Relaxed structures: Ti4Zn

In Ti4Zn, a fraction x of the Ti atoms was replaced by Hf. Every composition used one cell of 10 atoms with 8 of these sites, and the atoms and the lattice relaxed.

Ti4Zn (Fmmm), relaxed in r2SCAN (VASP):
{"group": "Fmmm", "cell": {"a": 4.088, "b": 4.111, "c": 19.741}, "sites": [["Ti", "8i", 0, 0, 0.197], ["Ti", "8i", 0, 0, 0.4051], ["Zn", "4a", 0, 0, 0]]}

Ti4Zn (Fmmm), relaxed in PBEsol (VASP):
{"group": "Fmmm", "cell": {"a": 3.994, "b": 4.011, "c": 19.886}, "sites": [["Ti", "8i", 0, 0, 0.1986], ["Ti", "8i", 0, 0, 0.4035], ["Zn", "4a", 0, 0, 0]]}

Hf5Ti3Zn2 (Amm2), relaxed in PBEsol (VASP):
{"group": "Amm2", "cell": {"a": 4.263, "b": 4.238, "c": 20.408}, "sites": [["Hf", "2a", 0, 0, 0.4071], ["Hf", "2a", 0, 0, 0.5934], ["Hf", "2a", 0, 0, 0.8031], ["Hf", "2b", 0.5, 0, 0.0926], ["Hf", "2b", 0.5, 0, 0.7006], ["Ti", "2a", 0, 0, 0.1982], ["Ti", "2b", 0.5, 0, 0.3053], ["Ti", "2b", 0.5, 0, 0.905], ["Zn", "2a", 0, 0, 0.9974], ["Zn", "2b", 0.5, 0, 0.4973]]}

Hf3TiZn (Cmcm), relaxed in PBEsol (VASP) (doubtful: it relaxed to a cell whose proportions differ from the given one's by over 8%):
{"group": "Cmcm", "cell": {"a": 4.273, "b": 20.566, "c": 4.307}, "sites": [["Hf", "4c", 0, 0.0506, 0.75], ["Hf", "4c", 0, 0.1561, 0.25], ["Hf", "4c", 0, 0.3442, 0.25], ["Ti", "4c", 0, 0.4476, 0.75], ["Zn", "4c", 0, 0.25, 0.75]]}

Hf4Zn (Fmmm), relaxed in r2SCAN (VASP):
{"group": "Fmmm", "cell": {"a": 4.53, "b": 4.555, "c": 20.017}, "sites": [["Hf", "8i", 0, 0, 0.1929], ["Hf", "8i", 0, 0, 0.4117], ["Zn", "4a", 0, 0, 0]]}

Hf4Zn (Fmmm), relaxed in PBEsol (VASP):
{"group": "Fmmm", "cell": {"a": 4.444, "b": 4.468, "c": 20.063}, "sites": [["Hf", "8i", 0, 0, 0.1951], ["Hf", "8i", 0, 0, 0.4108], ["Zn", "4a", 0, 0, 0]]}
